Relaxed structures: InGaAs2

The amount of Pb in InGaAs2 was varied, by putting it in place of one Ga atom (site 2 of 2) in cells of 32 and 16 atoms. In each cell the atoms and the lattice relaxed.

InGaAs2 (I-42m), relaxed in GAM (VASP):
{"group": "I-42m", "cell": {"a": 6.058, "c": 24.228}, "sites": [["As", "8i", 0.2376, 0.2376, 0.1916], ["As", "8i", 0.2413, 0.2413, 0.933], ["Ga", "4d", 0, 0.5, 0.25], ["Ga", "4e", 0, 0, 0.1284], ["In", "4c", 0, 0.5, 0], ["In", "4e", 0, 0, 0.37]]}

InGaAs2 (I-42m), relaxed in r2SCAN+rVV10 (our DFT code):
{"group": "I-42m", "cell": {"a": 5.863, "c": 23.451}, "sites": [["As", "8i", 0.2354, 0.2354, 0.6922], ["As", "8i", 0.241, 0.241, 0.4324], ["Ga", "4d", 0, 0.5, 0.25], ["Ga", "4e", 0, 0, 0.3717], ["In", "4c", 0, 0.5, 0], ["In", "4e", 0, 0, 0.1311]]}

InGaAs2 (I-42m), relaxed in HSE06 (our DFT code):
{"group": "I-42m", "cell": {"a": 5.895, "c": 23.578}, "sites": [["As", "8i", 0.2365, 0.2365, 0.192], ["As", "8i", 0.2412, 0.2412, 0.9327], ["Ga", "4d", 0, 0.5, 0.25], ["Ga", "4e", 0, 0, 0.1283], ["In", "4c", 0, 0.5, 0], ["In", "4e", 0, 0, 0.3694]]}

Pb substituting for Ga (site 2 of 2) in InGaAs2 (I-42m), 12.5% Pb, relaxed in r2SCAN (our DFT code):
32
Lattice="-5.96 5.9592 0 5.9536 5.9529 0 2.9768 2.9764 -11.8336" pbc="T T T"
In 5.952 8.931 -11.724
As 4.393 4.444 -10.312
As 1.557 7.465 -10.312
As 4.379 10.383 -10.206
As 1.565 13.438 -10.206
Ga 2.99 3.033 -8.843
In 0.037 5.957 -8.779
In 5.913 5.952 -8.779
Ga 2.961 8.876 -8.843
As -1.452 7.662 -7.426
As 1.442 10.206 -7.426
As 1.576 4.385 -7.297
As 4.374 7.524 -7.297
Pb -2.982 5.958 -5.88
Ga 2.975 5.954 -5.922
Ga -0.005 8.934 -5.916
Ga 5.952 8.931 -5.938
As 4.55 4.55 -4.558
As 1.401 7.359 -4.558
As 1.249 1.553 -4.388
As -1.252 4.403 -4.388
In 2.994 3.024 -3.055
In 2.956 8.885 -3.055
Ga 5.884 5.948 -2.993
Ga 0.067 5.961 -2.993
As -1.432 7.385 -1.608
As 1.422 10.483 -1.608
As 1.491 4.563 -1.544
As 4.46 7.346 -1.544
In -0.002 2.978 -0.087
In -2.982 5.958 -0.012
In -0.005 8.934 -0.011

Pb substituting for Ga (site 2 of 2) in InGaAs2 (I-42m), 12.5% Pb, relaxed in PBEsol (our DFT code):
32
Lattice="-5.9438 5.9433 0 5.9373 5.9367 0 2.9686 2.9684 -11.7928" pbc="T T T"
In 5.936 8.907 -11.684
As 4.383 4.433 -10.275
As 1.551 7.444 -10.275
As 4.368 10.359 -10.175
As 1.559 13.398 -10.175
Ga 2.978 3.023 -8.817
Ga 2.956 8.854 -8.817
In 0.037 5.938 -8.745
In 5.897 5.939 -8.745
As -1.45 7.639 -7.398
As 1.44 10.181 -7.398
As 1.574 4.373 -7.272
As 4.36 7.504 -7.272
Pb -2.974 5.942 -5.86
Ga 2.967 5.938 -5.902
Ga -0.005 8.91 -5.886
Ga 5.936 8.907 -5.927
As 4.537 4.539 -4.542
As 1.397 7.337 -4.542
As 1.249 1.546 -4.375
As -1.253 4.394 -4.375
In 2.988 3.016 -3.047
Ga 0.064 5.948 -2.978
Ga 5.87 5.929 -2.978
In 2.946 8.861 -3.047
As -1.433 7.366 -1.599
As 1.423 10.455 -1.599
As 1.487 4.548 -1.539
As 4.447 7.329 -1.539
In -0.002 2.97 -0.086
In -2.974 5.942 -0.007
In -0.005 8.91 -0.016

Pb substituting for Ga (site 2 of 2) in InGaAs2 (I-42m), 12.5% Pb, relaxed in GAM (VASP):
32
Lattice="-6.1319 6.1313 0 6.1267 6.1261 0 3.0633 3.063 -12.1863" pbc="T T T"
In 6.125 9.19 -12.105
As 4.528 4.569 -10.619
As 1.597 7.686 -10.619
As 4.521 10.679 -10.532
As 1.598 13.833 -10.532
Ga 3.071 3.116 -9.106
In 0.037 6.125 -9.062
In 6.087 6.13 -9.062
Ga 3.053 9.139 -9.106
As -1.492 7.865 -7.653
As 1.484 10.521 -7.653
As 1.61 4.522 -7.522
As 4.514 7.733 -7.522
Pb -3.067 6.13 -6.07
Ga 3.062 6.127 -6.099
Ga -0.004 9.193 -6.1
Ga 6.125 9.19 -6.098
As 4.671 4.671 -4.68
As 1.453 7.584 -4.68
As 1.315 1.588 -4.522
As -1.318 4.541 -4.522
In 3.079 3.109 -3.124
Ga 0.062 6.135 -3.081
Ga 6.062 6.12 -3.081
In 3.045 9.145 -3.124
As 1.522 4.681 -1.584
As -1.475 7.606 -1.637
As 4.602 7.574 -1.584
As 1.467 10.78 -1.637
In -0.001 3.064 -0.062
In -3.067 6.13 -0.015
In -0.004 9.193 -0.002

Pb substituting for Ga (site 2 of 2) in InGaAs2 (I-42m), 12.5% Pb, relaxed in HSE06 (our DFT code):
32
Lattice="-5.9534 5.954 0 5.9573 5.9579 0 2.9786 2.9789 -11.8747" pbc="T T T"
In 5.958 8.936 -11.771
As 4.395 4.451 -10.354
As 1.564 7.463 -10.354
As 4.392 10.387 -10.242
As 1.571 13.438 -10.242
Ga 2.992 3.039 -8.875
Ga 2.967 8.874 -8.875
In 0.048 5.957 -8.816
In 5.911 5.956 -8.816
As -1.427 7.668 -7.455
As 1.433 10.199 -7.455
As 1.575 4.39 -7.321
As 4.384 7.524 -7.321
Ga 2.98 5.957 -5.942
Ga 0.003 8.934 -5.919
Ga 5.958 8.936 -5.945
Pb 2.982 11.913 -5.948
As 4.548 4.551 -4.562
As 1.412 7.363 -4.562
As 1.277 1.535 -4.41
As -1.275 4.421 -4.41
In 2.996 3.021 -3.06
In 2.963 8.892 -3.06
Ga 0.063 5.963 -2.999
Ga 5.896 5.951 -2.999
As 1.494 4.561 -1.55
As -1.428 7.389 -1.6
As 4.465 7.353 -1.55
As 1.434 10.479 -1.6
In 0.001 2.978 -0.092
In -2.976 5.955 -0.01
In 0.003 8.934 -0.004

Pb substituting for Ga (site 2 of 2) in InGaAs2 (I-42m), 25% Pb, relaxed in r2SCAN (our DFT code):
{"group": "I-4", "cell": {"a": 6.017, "c": 23.82}, "sites": [["As", "8g", 0.2117, 0.2579, 0.1857], ["As", "8g", 0.2332, 0.2495, 0.9346], ["Ga", "2c", 0, 0.5, 0.25], ["Ga", "4e", 0, 0, 0.1241], ["In", "4e", 0, 0, 0.3727], ["In", "4f", 0, 0.5, 0.004], ["Pb", "2d", 0, 0.5, 0.75]]}

Pb substituting for Ga (site 2 of 2) in InGaAs2 (I-42m), 25% Pb, relaxed in PBEsol (our DFT code):
{"group": "I-4", "cell": {"a": 5.995, "c": 23.755}, "sites": [["As", "8g", 0.2124, 0.2573, 0.1858], ["As", "8g", 0.2334, 0.2501, 0.9346], ["Ga", "2c", 0, 0.5, 0.25], ["Ga", "4e", 0, 0, 0.1239], ["In", "4e", 0, 0, 0.3726], ["In", "4f", 0, 0.5, 0.0042], ["Pb", "2d", 0, 0.5, 0.75]]}

Pb substituting for Ga (site 2 of 2) in InGaAs2 (I-42m), 25% Pb, relaxed in GAM (VASP):
{"group": "I-4", "cell": {"a": 6.19, "c": 24.604}, "sites": [["As", "8g", 0.2162, 0.2572, 0.1858], ["As", "8g", 0.2362, 0.2472, 0.935], ["Ga", "2c", 0, 0.5, 0.25], ["Ga", "4e", 0, 0, 0.1242], ["In", "4e", 0, 0, 0.3736], ["In", "4f", 0, 0.5, 0.0025], ["Pb", "2d", 0, 0.5, 0.75]]}

Pb substituting for Ga (site 2 of 2) in InGaAs2 (I-42m), 25% Pb, relaxed in r2SCAN+rVV10 (our DFT code):
{"group": "I-4", "cell": {"a": 5.991, "c": 23.702}, "sites": [["As", "8g", 0.211, 0.2579, 0.1857], ["As", "8g", 0.2327, 0.2504, 0.9345], ["Ga", "2c", 0, 0.5, 0.25], ["Ga", "4e", 0, 0, 0.124], ["In", "4e", 0, 0, 0.3724], ["In", "4f", 0, 0.5, 0.0045], ["Pb", "2d", 0, 0.5, 0.75]]}

Pb substituting for Ga (site 2 of 2) in InGaAs2 (I-42m), 25% Pb, relaxed in HSE06 (our DFT code):
{"group": "I-4", "cell": {"a": 6.02, "c": 23.868}, "sites": [["As", "8g", 0.2138, 0.2576, 0.1858], ["As", "8g", 0.234, 0.2494, 0.9347], ["Ga", "2c", 0, 0.5, 0.25], ["Ga", "4e", 0, 0, 0.1241], ["In", "4e", 0, 0, 0.3729], ["In", "4f", 0, 0.5, 0.0038], ["Pb", "2d", 0, 0.5, 0.75]]}
